Relaxed structures: Ca2Ru3O8

In Ca2Ru3O8, every Ca atom was replaced by Mg or Cd. Each began in the structure of Ca2Ru3O8, and the atoms and the lattice relaxed within its symmetry.

Mg2Ru3O8 (C2/m), spin-polarized, relaxed in HSEsol (doubtful):
{"group": "C2/m", "cell": {"a": 10.554, "b": 5.511, "c": 5.05, "beta": 110.49}, "sites": [["Mg", "4i", 0.2336, 0.5, 0.1562], ["O", "4i", 0.101, 0, 0.422], ["O", "4i", 0.1247, 0.5, 0.4223], ["O", "8j", 0.1154, 0.2397, 0.9043], ["Ru", "2a", 0, 0, 0], ["Ru", "4h", 0, 0.2867, 0.5]]}

Cd2Ru3O8 (C2/m), spin-polarized, relaxed in r2SCAN (doubtful):
{"group": "C2/m", "cell": {"a": 11.333, "b": 5.672, "c": 5.232, "beta": 110.68}, "sites": [["Cd", "4i", 0.2326, 0.5, 0.1698], ["O", "4i", 0.0937, 0, 0.4157], ["O", "4i", 0.124, 0.5, 0.4531], ["O", "8j", 0.1047, 0.236, 0.8965], ["Ru", "2a", 0, 0, 0], ["Ru", "4h", 0, 0.2855, 0.5]]}

Cd2Ru3O8 (C2/m), spin-polarized, relaxed in HSE06 (doubtful):
{"group": "C2/m", "cell": {"a": 11.338, "b": 5.632, "c": 5.223, "beta": 110.68}, "sites": [["Cd", "4i", 0.2327, 0.5, 0.1698], ["O", "4i", 0.0926, 0, 0.4142], ["O", "4i", 0.1224, 0.5, 0.452], ["O", "8j", 0.1035, 0.2368, 0.896], ["Ru", "2a", 0, 0, 0], ["Ru", "4h", 0, 0.2869, 0.5]]}

Cd2Ru3O8 (C2/m), spin-polarized, relaxed in HSEsol (doubtful):
{"group": "C2/m", "cell": {"a": 11.224, "b": 5.585, "c": 5.181, "beta": 110.68}, "sites": [["Cd", "4i", 0.233, 0.5, 0.1701], ["O", "4i", 0.0931, 0, 0.4148], ["O", "4i", 0.1231, 0.5, 0.4516], ["O", "8j", 0.104, 0.2372, 0.8963], ["Ru", "2a", 0, 0, 0], ["Ru", "4h", 0, 0.2867, 0.5]]}
